Relaxed structures: AuIn2SnBi

In AuIn2SnBi, every In atom was replaced by Pd, Ag or Cd. Each began in the structure of AuIn2SnBi, and the atoms and the lattice relaxed within its symmetry.

AuIn2SnBi (P3m1), relaxed in WC (GPAW):
{"group": "P3m1", "cell": {"a": 4.493, "c": 7.631}, "sites": [["Au", "1b", "1/3", "2/3", 0.773], ["Bi", "1c", "2/3", "1/3", 0.9629], ["In", "1a", 0, 0, 0.6428], ["In", "1b", "1/3", "2/3", 0.4025], ["Sn", "1a", 0, 0, 0.2188]]}

AuIn2SnBi (P3m1), relaxed in r2SCAN+rVV10 (VASP):
{"group": "P3m1", "cell": {"a": 4.516, "c": 7.631}, "sites": [["Au", "1b", "1/3", "2/3", 0.7705], ["Bi", "1c", "2/3", "1/3", 0.9632], ["In", "1a", 0, 0, 0.6438], ["In", "1b", "1/3", "2/3", 0.4013], ["Sn", "1a", 0, 0, 0.2212]]}

AuPd2SnBi (P3m1), unstable to distortion according to a learned potential, relaxed in PBEsol (VASP):
{"group": "P3m1", "cell": {"a": 3.969, "c": 8.196}, "sites": [["Au", "1b", "1/3", "2/3", 0.7634], ["Bi", "1c", "2/3", "1/3", 0.9581], ["Pd", "1a", 0, 0, 0.5968], ["Pd", "1b", "1/3", "2/3", 0.4187], ["Sn", "1a", 0, 0, 0.263]]}

AuPd2SnBi (P3m1), unstable to distortion according to a learned potential, relaxed in WC (GPAW):
{"group": "P3m1", "cell": {"a": 3.969, "c": 8.236}, "sites": [["Au", "1b", "1/3", "2/3", 0.7647], ["Bi", "1c", "2/3", "1/3", 0.9601], ["Pd", "1a", 0, 0, 0.5953], ["Pd", "1b", "1/3", "2/3", 0.4176], ["Sn", "1a", 0, 0, 0.2622]]}

AuPd2SnBi (P3m1), unstable to distortion according to a learned potential, relaxed in r2SCAN+rVV10 (VASP):
{"group": "P3m1", "cell": {"a": 3.99, "c": 8.231}, "sites": [["Au", "1b", "1/3", "2/3", 0.7645], ["Bi", "1c", "2/3", "1/3", 0.9582], ["Pd", "1a", 0, 0, 0.5968], ["Pd", "1b", "1/3", "2/3", 0.417], ["Sn", "1a", 0, 0, 0.2635]]}

AuAg2SnBi (P3m1), unstable to distortion according to a learned potential, relaxed in PBEsol (VASP):
{"group": "P3m1", "cell": {"a": 4.119, "c": 8.013}, "sites": [["Ag", "1a", 0, 0, 0.6013], ["Ag", "1b", "1/3", "2/3", 0.42], ["Au", "1b", "1/3", "2/3", 0.7737], ["Bi", "1c", "2/3", "1/3", 0.9694], ["Sn", "1a", 0, 0, 0.2356]]}

AuAg2SnBi (P3m1), unstable to distortion according to a learned potential, relaxed in WC (GPAW):
{"group": "P3m1", "cell": {"a": 4.097, "c": 8.125}, "sites": [["Ag", "1a", 0, 0, 0.5994], ["Ag", "1b", "1/3", "2/3", 0.42], ["Au", "1b", "1/3", "2/3", 0.774], ["Bi", "1c", "2/3", "1/3", 0.9711], ["Sn", "1a", 0, 0, 0.2355]]}

AuAg2SnBi (P3m1), unstable to distortion according to a learned potential, relaxed in r2SCAN+rVV10 (VASP):
{"group": "P3m1", "cell": {"a": 4.146, "c": 8.022}, "sites": [["Ag", "1a", 0, 0, 0.6002], ["Ag", "1b", "1/3", "2/3", 0.4189], ["Au", "1b", "1/3", "2/3", 0.7744], ["Bi", "1c", "2/3", "1/3", 0.9742], ["Sn", "1a", 0, 0, 0.2323]]}

AuCd2SnBi (P3m1), relaxed in PBEsol (VASP):
{"group": "P3m1", "cell": {"a": 4.364, "c": 7.762}, "sites": [["Au", "1b", "1/3", "2/3", 0.7779], ["Bi", "1c", "2/3", "1/3", 0.9648], ["Cd", "1a", 0, 0, 0.6263], ["Cd", "1b", "1/3", "2/3", 0.4139], ["Sn", "1a", 0, 0, 0.2171]]}

AuCd2SnBi (P3m1), relaxed in WC (GPAW):
{"group": "P3m1", "cell": {"a": 4.345, "c": 7.814}, "sites": [["Au", "1b", "1/3", "2/3", 0.7771], ["Bi", "1c", "2/3", "1/3", 0.9659], ["Cd", "1a", 0, 0, 0.6238], ["Cd", "1b", "1/3", "2/3", 0.4149], ["Sn", "1a", 0, 0, 0.2183]]}

AuCd2SnBi (P3m1), relaxed in r2SCAN+rVV10 (VASP):
{"group": "P3m1", "cell": {"a": 4.454, "c": 7.584}, "sites": [["Au", "1b", "1/3", "2/3", 0.7764], ["Bi", "1c", "2/3", "1/3", 0.9736], ["Cd", "1a", 0, 0, 0.6296], ["Cd", "1b", "1/3", "2/3", 0.4071], ["Sn", "1a", 0, 0, 0.2133]]}

AuAg2SnBi (P3m1), held on the lattice of AuIn2SnBi, relaxed in r2SCAN (VASP):
{"group": "P3m1", "cell": {"a": 4.544, "c": 7.663}, "sites": [["Ag", "1a", 0, 0, 0.6046], ["Ag", "1b", "1/3", "2/3", 0.4137], ["Au", "1b", "1/3", "2/3", 0.7769], ["Bi", "1c", "2/3", "1/3", 0.9803], ["Sn", "1a", 0, 0, 0.2245]]}

AuAg2SnBi (P3m1), held on the lattice of AuIn2SnBi, relaxed in PBEsol (VASP):
{"group": "P3m1", "cell": {"a": 4.51, "c": 7.581}, "sites": [["Ag", "1a", 0, 0, 0.6196], ["Ag", "1b", "1/3", "2/3", 0.4131], ["Au", "1b", "1/3", "2/3", 0.7789], ["Bi", "1c", "2/3", "1/3", 0.9459], ["Sn", "1a", 0, 0, 0.2425]]}

AuAg2SnBi (P3m1), held on the lattice of AuIn2SnBi, relaxed in WC (GPAW):
{"group": "P3m1", "cell": {"a": 4.493, "c": 7.63}, "sites": [["Ag", "1a", 0, 0, 0.616], ["Ag", "1b", "1/3", "2/3", 0.4131], ["Au", "1b", "1/3", "2/3", 0.7793], ["Bi", "1c", "2/3", "1/3", 0.9499], ["Sn", "1a", 0, 0, 0.2417]]}

AuAg2SnBi (P3m1), held on the lattice of AuIn2SnBi, relaxed in r2SCAN+rVV10 (VASP):
{"group": "P3m1", "cell": {"a": 4.516, "c": 7.63}, "sites": [["Ag", "1a", 0, 0, 0.6067], ["Ag", "1b", "1/3", "2/3", 0.4134], ["Au", "1b", "1/3", "2/3", 0.778], ["Bi", "1c", "2/3", "1/3", 0.9753], ["Sn", "1a", 0, 0, 0.2266]]}
